Relaxed structures: Cr3Pd

In Cr3Pd, every Pd atom was replaced by Co or Ga. Each began in the structure of Cr3Pd, and the atoms and the lattice relaxed within its symmetry.

Cr3Pd (Pm-3n), relaxed in MS-PBEl (VASP):
{"group": "Pm-3n", "cell": {"a": 4.601}, "sites": [["Cr", "6c", 0, 0.5, 0.25], ["Pd", "2a", 0, 0, 0]]}

Cr3Co (Pm-3n), spin-polarized, relaxed in PBEsol (GPAW):
{"group": "Pm-3n", "cell": {"a": 4.443}, "sites": [["Co", "2a", 0, 0, 0], ["Cr", "6c", 0, 0.5, 0.25]]}

Cr3Co (Pm-3n), spin-polarized, relaxed in MS-PBEl (VASP):
{"group": "Pm-3n", "cell": {"a": 4.45}, "sites": [["Co", "2a", 0, 0, 0], ["Cr", "6c", 0, 0.5, 0.25]]}

Cr3Ga (Pm-3n), relaxed in r2SCAN (VASP):
{"group": "Pm-3n", "cell": {"a": 4.544}, "sites": [["Cr", "6c", 0, 0.5, 0.25], ["Ga", "2a", 0, 0, 0]]}

Cr3Ga (Pm-3n), relaxed in MS-PBEl (VASP):
{"group": "Pm-3n", "cell": {"a": 4.54}, "sites": [["Cr", "6c", 0, 0.5, 0.25], ["Ga", "2a", 0, 0, 0]]}

Cr3Co (Pm-3n), held on the lattice of Cr3Pd, spin-polarized, relaxed in r2SCAN (VASP):
{"group": "Pm-3n", "cell": {"a": 4.611}, "sites": [["Co", "2a", 0, 0, 0], ["Cr", "6c", 0, 0.5, 0.25]]}

Cr3Co (Pm-3n), held on the lattice of Cr3Pd, spin-polarized, relaxed in PBEsol (GPAW):
{"group": "Pm-3n", "cell": {"a": 4.602}, "sites": [["Co", "2a", 0, 0, 0], ["Cr", "6c", 0, 0.5, 0.25]]}

Cr3Co (Pm-3n), held on the lattice of Cr3Pd, spin-polarized, relaxed in MS-PBEl (VASP):
{"group": "Pm-3n", "cell": {"a": 4.601}, "sites": [["Co", "2a", 0, 0, 0], ["Cr", "6c", 0, 0.5, 0.25]]}
